Monoclinic Pd2Ni2SnGe from first principles

This crystal was built from PdNiSn (P21/m) by replacing 50% of the Sn by Ge in an ordered pattern.

The geometry is from PBEsol (420 eV cutoff) under symmetry constraints. Values from the hybrid HSE06, the machine-learned potential SevenNet-0 and r2SCAN follow a separate relaxation.

Computing times, on virtual CPUs of a shared AMD EPYC server
Method | k-points | One run
PBEsol | 7×7×5 | 2.1 min on 1 CPU
r2SCAN | 7×7×5 | 74 s on 2 CPUs
HISS | 7×7×5 | 76 s on 12 CPUs
HSE06 | 7×7×5 | 80 s on 12 CPUs
SevenNet-0 | n/a | under 1 s on 1 CPU
One run is the wall time to compute the 12-atom cell from scratch, at fixed geometry with those k-points, plus any analysis of its bands, orbitals and charges, which differs between methods.

The properties listed below are for a state with no moment on Ni. HSE06 tends to make a metal's bands too wide and its moments too large, so a GGA is often nearer to measurement. The density of states is a broadened average over interpolated bands, and can be 20% or more from the value at the Fermi level itself. The k-mesh alone can make changes of about 3% in the density of states, so its trend here is hardly resolved.

Property | PBEsol | HSE06 | SevenNet-0 | r2SCAN
Formation energy (eV/atom) | −0.400 | −0.482 | −0.432 | −0.337
Volume per atom (Å³) | 14.47 | 14.63 | 14.98 | 14.74
Bulk modulus (GPa) | 163 | n/a | 150 | n/a
Density of states within 0.4 eV of E_F (states/eV per atom) | 0.28 | 0.19 | n/a | 0.27
Shear modulus (GPa) | 31 | n/a | 30 | n/a
Debye temperature from elasticity (K) | 245 | n/a | 243 | n/a
Highest phonon at Γ (cm⁻¹) | 281 | n/a | 247 | n/a

It has no band gap in PBEsol. It has none in HISS or HSE06 either.

At 0 K, PBEsol finds no imaginary vibration at the zone centre.

The crystal is monoclinic, C2/m (No. 12), with a = 13.441 Å, b = 5.156 Å, c = 5.300 Å, β = 109.1°. Its sites are Ni 8j (0.2521, 0.250, 0.260); Pd 4i (0.5821, 0, 0.375), 4i (0.0646, 0, 0.807); Ge 4i (0.1296, 0, 0.386); Sn 4i (0.3819, 0, 0.093).